Relaxed structures: Nb5Ir7

Hydrostatic pressure was applied to Nb5Ir7. The atoms and the lattice relaxed at each pressure.

Nb5Ir7 (Pmm2), at 4 GPa, relaxed in r2SCAN (VASP):
{"group": "Pmm2", "cell": {"a": 2.813, "b": 13.649, "c": 4.811}, "sites": [["Ir", "1b", 0, 0.5, 0.0684], ["Ir", "1c", 0.5, 0, 0.5102], ["Ir", "1d", 0.5, 0.5, 0.5568], ["Ir", "2h", 0.5, 0.1699, 0.8736], ["Ir", "2h", 0.5, 0.3365, 0.2238], ["Nb", "1a", 0, 0, 0.0026], ["Nb", "2g", 0, 0.1658, 0.3774], ["Nb", "2g", 0, 0.3397, 0.7363]]}

Nb5Ir7 (Pmm2), at 4 GPa, relaxed in PBEsol (VASP):
{"group": "Pmm2", "cell": {"a": 2.795, "b": 13.555, "c": 4.783}, "sites": [["Ir", "1b", 0, 0.5, 0.065], ["Ir", "1c", 0.5, 0, 0.5154], ["Ir", "1d", 0.5, 0.5, 0.5552], ["Ir", "2h", 0.5, 0.1696, 0.8754], ["Ir", "2h", 0.5, 0.3367, 0.2216], ["Nb", "1a", 0, 0, 0.0088], ["Nb", "2g", 0, 0.1655, 0.3785], ["Nb", "2g", 0, 0.3389, 0.7324]]}

Nb5Ir7 (Pmm2), at 8 GPa, relaxed in r2SCAN (VASP):
{"group": "Pmm2", "cell": {"a": 2.8, "b": 13.591, "c": 4.791}, "sites": [["Ir", "1b", 0, 0.5, 0.0672], ["Ir", "1c", 0.5, 0, 0.5118], ["Ir", "1d", 0.5, 0.5, 0.5567], ["Ir", "2h", 0.5, 0.1697, 0.8742], ["Ir", "2h", 0.5, 0.3366, 0.2233], ["Nb", "1a", 0, 0, 0.0047], ["Nb", "2g", 0, 0.1657, 0.3775], ["Nb", "2g", 0, 0.3393, 0.7349]]}

Nb5Ir7 (Pmm2), at 8 GPa, relaxed in PBEsol (VASP):
{"group": "Pmm2", "cell": {"a": 2.783, "b": 13.5, "c": 4.763}, "sites": [["Ir", "1b", 0, 0.5, 0.064], ["Ir", "1c", 0.5, 0, 0.5167], ["Ir", "1d", 0.5, 0.5, 0.5551], ["Ir", "2h", 0.5, 0.1694, 0.8759], ["Ir", "2h", 0.5, 0.3367, 0.2212], ["Nb", "1a", 0, 0, 0.0103], ["Nb", "2g", 0, 0.1655, 0.3786], ["Nb", "2g", 0, 0.3386, 0.7313]]}

Nb5Ir7 (Pmm2), at 12 GPa, relaxed in r2SCAN (VASP):
{"group": "Pmm2", "cell": {"a": 2.789, "b": 13.537, "c": 4.771}, "sites": [["Ir", "1b", 0, 0.5, 0.0662], ["Ir", "1c", 0.5, 0, 0.5133], ["Ir", "1d", 0.5, 0.5, 0.5566], ["Ir", "2h", 0.5, 0.1696, 0.8746], ["Ir", "2h", 0.5, 0.3366, 0.2228], ["Nb", "1a", 0, 0, 0.0066], ["Nb", "2g", 0, 0.1657, 0.3777], ["Nb", "2g", 0, 0.339, 0.7336]]}

Nb5Ir7 (Pmm2), at 12 GPa, relaxed in PBEsol (VASP):
{"group": "Pmm2", "cell": {"a": 2.772, "b": 13.448, "c": 4.745}, "sites": [["Ir", "1b", 0, 0.5, 0.0631], ["Ir", "1c", 0.5, 0, 0.5179], ["Ir", "1d", 0.5, 0.5, 0.555], ["Ir", "2h", 0.5, 0.1693, 0.8763], ["Ir", "2h", 0.5, 0.3367, 0.2208], ["Nb", "1a", 0, 0, 0.0119], ["Nb", "2g", 0, 0.1656, 0.3788], ["Nb", "2g", 0, 0.3383, 0.7302]]}
